Crystal record: KYAg8 (C2/m)

KYAg8 was built from CsYZn8 (C2/m; itself made from BaAl4 by substitution) by replacing Zn by Ag, then replacing Cs by K.

Method
We optimised the atoms and lattice with plane-wave PBE, keeping the symmetry. For comparison we relaxed it with the machine-learned potential PET-OMAD-S.

Computing times, on virtual CPUs of a shared Intel Xeon (Granite Rapids) server
Method | k-points | One run
PBE | 8×8×4 | 5.1 min on 1 CPU
r2SCAN+SOC | 8×8×4 | 5.7 min on 8 CPUs
PET-OMAD-S | n/a | under 1 s on 1 CPU
One run is the wall time to compute the 10-atom cell from scratch, at fixed geometry with those k-points, plus any analysis of its bands, orbitals and charges, which differs between methods.

An atom moved by 1.0 Å as the cell relaxed, so its bonds may not be those that it was built with. The density of states is a broadened average over interpolated bands, and can be 20% or more from the value at the Fermi level itself. PBE: This metal's shear constants change too much with the k-mesh or smearing to give.

Properties
Formation energy (eV/atom): PBE gives −0.006, PET-OMAD-S gives 0.048
Volume per atom (Å³): PBE gives 22.82, PET-OMAD-S gives 21.01
Bulk modulus (GPa): PET-OMAD-S gives 58
Density of states at E_F (states/eV per atom): PBE gives 0.33
Highest phonon at Γ (cm⁻¹): PBE gives 167, PET-OMAD-S gives 184

It has no band gap in PBE.

Stability
At 0 K, PET-OMAD-S finds no imaginary vibration in a supercell of 80 atoms.

Structure
The crystal is monoclinic (C2/m). Its primitive cell in extended XYZ format, in Å:
10
Lattice="6.804 -2.2503 0.5454 6.804 2.2503 0.5454 -2.9142 0 7.2169" pbc="T T T"
Ag 9.784 0 1.811
Ag 1.883 0 2.968
Ag 4.531 0 2.087
Ag 7.115 0 3.071
Ag 8.81 0 5.339
Ag 0.909 0 6.497
Ag 3.578 0 5.237
Ag 6.163 0 6.221
Y -1.457 0 3.608
K 0 0 0